Relaxed structures: CaS

Films of CaS were cut with (001) or (110) faces. Each has the bulk's composition, and bare surfaces. The in-plane lattice was held at the bulk's, and all atoms relaxed.

The (110) surface of CaS (Fm-3m), 10.0 Å film, relaxed in PBEsol:
10
Lattice="3.9832 0 0 0 5.6331 0 0 0 20.9745" pbc="T T F"
S 1.992 0 6.505
Ca 1.992 2.817 6.667
Ca 0 0 8.419
S 0 2.817 8.486
S 1.992 0 10.487
Ca 1.992 2.817 10.487
S 0 2.817 12.489
Ca 0 0 12.556
Ca 1.992 2.817 14.308
S 1.992 0 14.469
